Relaxed structures: AuSb

In AuSb, every Sb atom was replaced by Ca, As or Bi. Each began in the structure of AuSb, and the atoms and the lattice relaxed within its symmetry.

AuSb (Cmcm), relaxed in PBEsol (VASP):
{"group": "Cmcm", "cell": {"a": 5.208, "b": 7.835, "c": 4.757}, "sites": [["Au", "4c", 0, 0.0956, 0.75], ["Sb", "4c", 0, 0.2766, 0.25]]}

AuSb (Cmcm), relaxed in BEEF-vdW (VASP):
{"group": "Cmcm", "cell": {"a": 5.36, "b": 8.105, "c": 4.867}, "sites": [["Au", "4c", 0, 0.0972, 0.75], ["Sb", "4c", 0, 0.2747, 0.25]]}

AuSb (Cmcm), relaxed in LDA (GPAW):
{"group": "Cmcm", "cell": {"a": 5.188, "b": 7.731, "c": 4.725}, "sites": [["Au", "4c", 0, 0.0975, 0.75], ["Sb", "4c", 0, 0.2787, 0.25]]}

AuSb (Cmcm), relaxed in vdW-DF (SIESTA) (doubtful: it relaxed to a cell whose proportions differ from the given one's by over 8%):
{"group": "Cmcm", "cell": {"a": 5.804, "b": 7.765, "c": 4.718}, "sites": [["Au", "4c", 0, 0.106, 0.75], ["Sb", "4c", 0, 0.3131, 0.25]]}

AuCa (Cmcm), unstable to distortion according to a learned potential, relaxed in BEEF-vdW (VASP) (doubtful: it relaxed to a cell whose proportions differ from the given one's by over 8%):
{"group": "Cmcm", "cell": {"a": 5.84, "b": 7.776, "c": 5.215}, "sites": [["Au", "4c", 0, 0.0946, 0.75], ["Ca", "4c", 0, 0.2999, 0.25]]}

AuCa (Cmcm), unstable to distortion according to a learned potential, relaxed in LDA (GPAW):
{"group": "Cmcm", "cell": {"a": 5.517, "b": 7.765, "c": 4.898}, "sites": [["Au", "4c", 0, 0.0808, 0.75], ["Ca", "4c", 0, 0.3018, 0.25]]}

AuAs (Cmcm), relaxed in PBEsol (VASP):
{"group": "Cmcm", "cell": {"a": 4.701, "b": 7.722, "c": 4.669}, "sites": [["As", "4c", 0, 0.2523, 0.25], ["Au", "4c", 0, 0.1019, 0.75]]}

AuAs (Cmcm), relaxed in BEEF-vdW (VASP):
{"group": "Cmcm", "cell": {"a": 4.856, "b": 7.947, "c": 4.763}, "sites": [["As", "4c", 0, 0.2532, 0.25], ["Au", "4c", 0, 0.1048, 0.75]]}

AuAs (Cmcm), relaxed in LDA (GPAW):
{"group": "Cmcm", "cell": {"a": 4.672, "b": 7.662, "c": 4.667}, "sites": [["As", "4c", 0, 0.2523, 0.25], ["Au", "4c", 0, 0.102, 0.75]]}

AuBi (Cmcm), relaxed in PBEsol (VASP) (doubtful):
{"group": "Cmcm", "cell": {"a": 5.652, "b": 7.865, "c": 4.578}, "sites": [["Au", "4c", 0, 0.0961, 0.75], ["Bi", "4c", 0, 0.3083, 0.25]]}

AuBi (Cmcm), relaxed in BEEF-vdW (VASP):
{"group": "Cmcm", "cell": {"a": 5.85, "b": 8.156, "c": 4.704}, "sites": [["Au", "4c", 0, 0.0973, 0.75], ["Bi", "4c", 0, 0.3058, 0.25]]}

AuBi (Cmcm), relaxed in LDA (GPAW):
{"group": "Cmcm", "cell": {"a": 5.617, "b": 7.763, "c": 4.545}, "sites": [["Au", "4c", 0, 0.0988, 0.75], ["Bi", "4c", 0, 0.3106, 0.25]]}

AuBi (Cmcm), relaxed in r2SCAN (VASP):
{"group": "Cmcm", "cell": {"a": 5.694, "b": 8.054, "c": 4.61}, "sites": [["Au", "4c", 0, 0.0965, 0.75], ["Bi", "4c", 0, 0.3023, 0.25]]}

AuBi (Cmcm), relaxed in vdW-DF (SIESTA):
{"group": "Cmcm", "cell": {"a": 5.946, "b": 8.093, "c": 4.796}, "sites": [["Au", "4c", 0, 0.096, 0.75], ["Bi", "4c", 0, 0.3105, 0.25]]}

AuAs (Cmcm), held on the lattice of AuSb, relaxed in BEEF-vdW (VASP):
{"group": "Cmcm", "cell": {"a": 5.346, "b": 8.128, "c": 4.875}, "sites": [["As", "4c", 0, 0.2448, 0.25], ["Au", "4c", 0, 0.1109, 0.75]]}

AuAs (Cmcm), held on the lattice of AuSb, relaxed in LDA (GPAW):
{"group": "Cmcm", "cell": {"a": 5.205, "b": 7.705, "c": 4.714}, "sites": [["As", "4c", 0, 0.2516, 0.25], ["Au", "4c", 0, 0.1096, 0.75]]}
